Relaxed structures: Ti3VO8

A uniaxial stress strained Ti3VO8 along [010]. Positive strain is tensile. Indices refer to the conventional cell of the ordered crystal (C2/m). On the tetragonal axes of the simpler crystal in which Ti and V aren't told apart, [010] is of the type <001>. The atoms and the rest of the lattice relaxed, so that the only stress is the imposed one.

Ti3VO8 (C2/m), -1.5% uniaxial strain along [010], spin-polarized, relaxed in PBEsol (Quantum ESPRESSO):
{"group": "C2/m", "cell": {"a": 9.186, "b": 5.735, "c": 4.591, "beta": 90.28}, "sites": [["O", "4i", 0.1509, 0.5, 0.8055], ["O", "4i", 0.151, 0, 0.7971], ["O", "8j", 0.0972, 0.2442, 0.3045], ["Ti", "2d", 0, 0.5, 0.5], ["Ti", "4e", 0.25, 0.25, 0], ["V", "2c", 0, 0, 0.5]]}

Ti3VO8 (C2/m), +1.5% uniaxial strain along [010], spin-polarized, relaxed in PBEsol (Quantum ESPRESSO):
{"group": "C2/m", "cell": {"a": 9.096, "b": 5.91, "c": 4.544, "beta": 90.28}, "sites": [["O", "4i", 0.1514, 0, 0.7974], ["O", "4i", 0.1515, 0.5, 0.8064], ["O", "8j", 0.0968, 0.2448, 0.3049], ["Ti", "2d", 0, 0.5, 0.5], ["Ti", "4e", 0.25, 0.25, 0], ["V", "2c", 0, 0, 0.5]]}

Ti3VO8 (C2/m), +3% uniaxial strain along [010], spin-polarized, relaxed in PBEsol (Quantum ESPRESSO):
{"group": "C2/m", "cell": {"a": 9.049, "b": 5.997, "c": 4.52, "beta": 90.28}, "sites": [["O", "4i", 0.1512, 0, 0.7972], ["O", "4i", 0.1519, 0.5, 0.8069], ["O", "8j", 0.0967, 0.2455, 0.3049], ["Ti", "2d", 0, 0.5, 0.5], ["Ti", "4e", 0.25, 0.25, 0], ["V", "2c", 0, 0, 0.5]]}

Ti3VO8 (C2/m), +3% uniaxial strain along [010], other dimensions held, spin-polarized, relaxed in PBEsol (Quantum ESPRESSO):
{"group": "C2/m", "cell": {"a": 9.141, "b": 5.997, "c": 4.568, "beta": 90.28}, "sites": [["O", "4i", 0.1514, 0, 0.7983], ["O", "4i", 0.152, 0.5, 0.8076], ["O", "8j", 0.0965, 0.2453, 0.3059], ["Ti", "2d", 0, 0.5, 0.5], ["Ti", "4e", 0.25, 0.25, 0], ["V", "2c", 0, 0, 0.5]]}
